Relaxed structures: Zr2CS

One point defect at a time was put into Zr2CS: S vacancy; Zr vacancy; S interstitial. The perfect cell has 32 atoms. Its lattice was held, and the atoms relaxed.

A neutral S vacancy in Zr2CS (P63/mmc), 32-atom cell, relaxed in PBE (VASP):
{"group": "P-6m2", "cell": {"a": 6.846, "c": 12.224}, "sites": [["C", "2i", "2/3", "1/3", 0.2479], ["C", "6n", 0.1666, 0.3332, 0.2483], ["S", "1d", "1/3", "2/3", 0.5], ["S", "3j", 0.5, 0, 0], ["S", "3k", 0.3323, 0.1661, 0.5], ["Zr", "2g", 0, 0, 0.3486], ["Zr", "2h", "1/3", "2/3", 0.1492], ["Zr", "6n", 0.3364, 0.1682, 0.1486], ["Zr", "6n", 0.5003, 0.0005, 0.3509]]}

A neutral S interstitial in Zr2CS (P63/mmc), 32-atom cell, relaxed in r2SCAN (VASP):
{"group": "P3m1", "cell": {"a": 6.855, "c": 12.198}, "sites": [["C", "1b", "1/3", "2/3", 0.5033], ["C", "1b", "1/3", "2/3", 0.8861], ["C", "3d", 0.33, 0.165, 0.5015], ["C", "3d", 0.3315, 0.1657, 0.0023], ["S", "1a", 0, 0, 0.7491], ["S", "1b", "1/3", "2/3", 0.0297], ["S", "1c", "2/3", "1/3", 0.2654], ["S", "3d", 0.1666, 0.3332, 0.2548], ["S", "3d", 0.5069, 0.0138, 0.7433], ["Zr", "1a", 0, 0, 0.1084], ["Zr", "1a", 0, 0, 0.4029], ["Zr", "1c", "2/3", "1/3", 0.5987], ["Zr", "1c", "2/3", "1/3", 0.9], ["Zr", "3d", 0.0037, 0.5018, 0.4033], ["Zr", "3d", 0.1574, 0.3148, 0.8968], ["Zr", "3d", 0.1681, 0.3362, 0.602], ["Zr", "3d", 0.5193, 0.0386, 0.1148]]}

A neutral S interstitial in Zr2CS (P63/mmc), 32-atom cell, relaxed in PBE (VASP):
{"group": "P3m1", "cell": {"a": 6.846, "c": 12.224}, "sites": [["C", "1b", "1/3", "2/3", 0.5034], ["C", "1b", "1/3", "2/3", 0.8823], ["C", "3d", 0.33, 0.165, 0.5017], ["C", "3d", 0.3322, 0.1661, 0.0033], ["S", "1a", 0, 0, 0.749], ["S", "1b", "1/3", "2/3", 0.0266], ["S", "1c", "2/3", "1/3", 0.2647], ["S", "3d", 0.1667, 0.3334, 0.2551], ["S", "3d", 0.5071, 0.0142, 0.7436], ["Zr", "1a", 0, 0, 0.1089], ["Zr", "1a", 0, 0, 0.403], ["Zr", "1c", "2/3", "1/3", 0.5988], ["Zr", "1c", "2/3", "1/3", 0.9002], ["Zr", "3d", 0.0035, 0.5018, 0.4031], ["Zr", "3d", 0.1569, 0.3138, 0.8971], ["Zr", "3d", 0.168, 0.3361, 0.6025], ["Zr", "3d", 0.5179, 0.0359, 0.1148]]}
